Relaxed structures: Na3PS4

In Na3PS4, every P atom was replaced by As or Sb. Each began in the structure of Na3PS4, and the atoms and the lattice relaxed within its symmetry.

Na3AsS4 (I-43m), relaxed in PBEsol (VASP):
{"group": "I-43m", "cell": {"a": 6.987}, "sites": [["As", "2a", 0, 0, 0], ["Na", "6b", 0, 0, 0.5], ["S", "8c", 0.1811, 0.1811, 0.8189]]}

Na3AsS4 (I-43m), held on the lattice of Na3PS4, relaxed in PBEsol (VASP):
{"group": "I-43m", "cell": {"a": 6.918}, "sites": [["As", "2a", 0, 0, 0], ["Na", "6b", 0, 0, 0.5], ["S", "8c", 0.1827, 0.1827, 0.8173]]}
